Relaxed structures: ZrTa2C3

One point defect at a time was put into ZrTa2C3: C vacancy (site 3 of 4); H interstitial. The perfect cell has 36 atoms. Its lattice was held, and the atoms relaxed.

ZrTa2C3 (P-3m1), relaxed in r2SCAN (VASP):
{"group": "P-3m1", "cell": {"a": 3.213, "c": 15.743}, "sites": [["C", "1a", 0, 0, 0], ["C", "1b", 0, 0, 0.5], ["C", "2d", "1/3", "2/3", 0.1777], ["C", "2d", "1/3", "2/3", 0.6616], ["Ta", "2c", 0, 0, 0.2571], ["Ta", "2d", "1/3", "2/3", 0.4184], ["Zr", "2d", "1/3", "2/3", 0.9128]]}

ZrTa2C3 (P-3m1), relaxed in PBEsol (VASP):
{"group": "P-3m1", "cell": {"a": 3.192, "c": 15.647}, "sites": [["C", "1a", 0, 0, 0], ["C", "1b", 0, 0, 0.5], ["C", "2d", "1/3", "2/3", 0.1773], ["C", "2d", "1/3", "2/3", 0.6618], ["Ta", "2c", 0, 0, 0.2569], ["Ta", "2d", "1/3", "2/3", 0.4185], ["Zr", "2d", "1/3", "2/3", 0.9128]]}

A neutral C vacancy (site 3 of 4) in ZrTa2C3 (P-3m1), 36-atom cell, relaxed in r2SCAN (VASP):
{"group": "P-31m", "cell": {"a": 5.565, "c": 15.743}, "sites": [["C", "1b", 0, 0, 0.5], ["C", "2c", "1/3", "2/3", 0], ["C", "2d", "1/3", "2/3", 0.5], ["C", "6k", 0, 0.3325, 0.6617], ["C", "6k", 0, 0.3346, 0.1768], ["Ta", "2e", 0, 0, 0.2539], ["Ta", "4h", "1/3", "2/3", 0.2575], ["Ta", "6k", 0, 0.3316, 0.4188], ["Zr", "6k", 0, 0.3464, 0.91]]}

A neutral C vacancy (site 3 of 4) in ZrTa2C3 (P-3m1), 36-atom cell, relaxed in PBEsol (VASP):
{"group": "P-31m", "cell": {"a": 5.528, "c": 15.647}, "sites": [["C", "1b", 0, 0, 0.5], ["C", "2c", "1/3", "2/3", 0], ["C", "2d", "1/3", "2/3", 0.5], ["C", "6k", 0, 0.3325, 0.6619], ["C", "6k", 0, 0.3349, 0.1762], ["Ta", "2e", 0, 0, 0.2541], ["Ta", "4h", "1/3", "2/3", 0.2573], ["Ta", "6k", 0, 0.3322, 0.4187], ["Zr", "6k", 0, 0.3456, 0.91]]}

A neutral H interstitial in ZrTa2C3 (P-3m1), 36-atom cell, relaxed in r2SCAN (VASP):
37
Lattice="0 5.5652 0 -4.8196 -2.7826 0 0 0 15.7433" pbc="T T T"
Zr -4.776 0.88 1.439
Zr -1.581 0.922 1.357
Zr -3.152 3.705 1.357
C -4.776 -0.944 2.785
C -3.171 1.851 2.783
C -1.562 4.633 2.783
Ta -3.158 -0.009 4.032
Ta -4.776 2.786 4.024
Ta -1.575 2.774 4.032
C -4.776 0.924 5.312
C -1.564 0.926 5.309
C -3.169 3.708 5.309
Ta -4.776 -0.933 6.56
Ta -3.169 1.857 6.564
Ta -1.564 4.64 6.564
C -3.169 0.005 7.843
C -4.776 2.785 7.843
C -1.564 2.787 7.843
Ta -4.776 0.937 9.12
Ta -1.559 0.936 9.127
Ta -3.174 3.718 9.127
C -4.776 -0.917 10.378
C -3.169 1.863 10.376
C -1.564 4.646 10.376
Ta -3.178 0.009 11.651
Ta -4.776 2.795 11.664
Ta -1.555 2.792 11.651
C -4.776 0.946 12.905
C -1.558 0.942 12.902
C -3.175 3.724 12.902
Zr -4.776 -0.902 14.326
Zr -1.615 -0.917 14.286
Zr -3.118 1.866 14.286
H -4.776 1.731 15.399
C -4.776 -2.743 15.723
C -3.173 0.001 15.715
C -1.56 2.783 15.715

A neutral H interstitial in ZrTa2C3 (P-3m1), 36-atom cell, relaxed in PBEsol (VASP):
37
Lattice="0 5.5282 0 -4.7876 -2.7641 0 0 0 15.6465" pbc="T T T"
Zr -1.567 0.917 1.349
Zr -3.134 3.681 1.349
Zr -4.744 0.88 1.426
C -4.744 -0.936 2.763
C -3.149 1.84 2.761
C -1.553 4.604 2.761
Ta -3.14 -0.007 4.004
Ta -4.744 2.766 3.999
Ta -1.561 2.758 4.004
C -4.744 0.919 5.276
C -1.553 0.921 5.273
C -3.148 3.685 5.273
Ta -4.744 -0.924 6.522
Ta -3.148 1.845 6.525
Ta -1.554 4.61 6.525
C -3.148 0.005 7.795
C -4.744 2.767 7.795
C -1.553 2.769 7.795
Ta -4.744 0.93 9.064
Ta -1.55 0.93 9.069
Ta -3.152 3.694 9.069
C -4.744 -0.911 10.317
C -3.147 1.852 10.316
C -1.554 4.616 10.316
Ta -3.155 0.01 11.584
Ta -4.744 2.776 11.593
Ta -1.546 2.774 11.584
C -4.744 0.941 12.833
C -1.547 0.936 12.827
C -3.154 3.701 12.827
Zr -4.744 -0.899 14.238
Zr -1.602 -0.907 14.202
Zr -3.099 1.857 14.202
H -4.744 1.682 15.29
C -4.744 -2.732 15.625
C -3.154 0.004 15.619
C -1.548 2.768 15.619
